Relaxed structures: Ba2ZnMoO6

Films of Ba2ZnMoO6 with (110) faces were cut to different thicknesses. Each has the bulk's composition, and bare surfaces. The in-plane lattice was held at the bulk's, and all atoms relaxed.

The (110) surface of Ba2ZnMoO6 (Fm-3m), 5.8 Å film, relaxed in PBE (Quantum ESPRESSO):
20
Lattice="5.7934 0 0 0 8.1931 0 0 0 18.6485" pbc="T T F"
O 1.475 0 6.658
O 4.319 0 6.658
Mo 2.897 0 7.716
O 2.897 2.001 7.89
O 2.897 6.192 7.89
Ba 0 1.979 7.958
Ba 0 6.214 7.958
Zn 2.897 4.097 8.166
O 1.311 4.097 9.261
O 4.482 4.097 9.261
O 1.585 0 9.388
O 4.208 0 9.388
Zn 0 0 10.482
Ba 2.897 2.118 10.69
Ba 2.897 6.076 10.69
O 0 2.095 10.758
O 0 6.098 10.758
Mo 0 4.097 10.933
O 1.422 4.097 11.991
O 4.371 4.097 11.991

The (110) surface of Ba2ZnMoO6 (Fm-3m), 8.7 Å film, relaxed in PBE (Quantum ESPRESSO):
30
Lattice="5.7934 0 0 0 8.1931 0 0 0 21.551" pbc="T T F"
O 1.492 0 6.574
O 4.302 0 6.574
Mo 2.897 0 7.664
O 2.897 2.041 7.847
O 2.897 6.153 7.847
Ba 0 1.871 7.933
Ba 0 6.322 7.933
Zn 2.897 4.097 8.204
O 1.504 0 9.251
O 4.29 0 9.251
O 1.328 4.097 9.376
O 4.465 4.097 9.376
Zn 0 0 10.776
Ba 2.897 1.857 10.776
O 0 2.181 10.776
Mo 0 4.097 10.776
O 0 6.012 10.776
Ba 2.897 6.337 10.776
O 1.328 4.097 12.175
O 4.465 4.097 12.175
O 1.504 0 12.3
O 4.29 0 12.3
Zn 2.897 4.097 13.347
Ba 0 1.871 13.618
Ba 0 6.322 13.618
O 2.897 2.041 13.704
O 2.897 6.153 13.704
Mo 2.897 0 13.887
O 1.492 0 14.977
O 4.302 0 14.977

The (110) surface of Ba2ZnMoO6 (Fm-3m), 11.6 Å film, relaxed in PBE (Quantum ESPRESSO):
40
Lattice="5.7934 0 0 0 8.1931 0 0 0 24.4536" pbc="T T F"
O 1.489 0 6.605
O 4.304 0 6.605
Mo 2.897 0 7.69
Ba 0 1.892 7.943
O 2.897 2.022 7.866
O 2.897 6.171 7.866
Ba 0 6.301 7.943
Zn 2.897 4.097 8.181
O 1.513 0 9.305
O 4.28 0 9.305
O 1.308 4.097 9.302
O 4.486 4.097 9.302
Zn 0 0 10.733
Ba 2.897 1.963 10.725
Ba 2.897 6.23 10.725
O 0 2.167 10.776
Mo 0 4.097 10.792
O 0 6.026 10.776
O 1.391 4.097 12.071
O 4.402 4.097 12.071
O 1.505 0 12.383
O 4.288 0 12.383
Mo 2.897 0 13.661
O 2.897 1.929 13.677
Ba 0 2.133 13.729
Zn 2.897 4.097 13.721
Ba 0 6.06 13.729
O 2.897 6.264 13.677
O 1.384 4.097 15.149
O 4.41 4.097 15.149
O 1.589 0 15.152
O 4.204 0 15.152
Zn 0 0 16.273
Ba 2.897 2.204 16.511
Ba 2.897 5.989 16.511
O 0 2.075 16.588
O 0 6.118 16.588
Mo 0 4.097 16.764
O 1.407 4.097 17.848
O 4.386 4.097 17.848
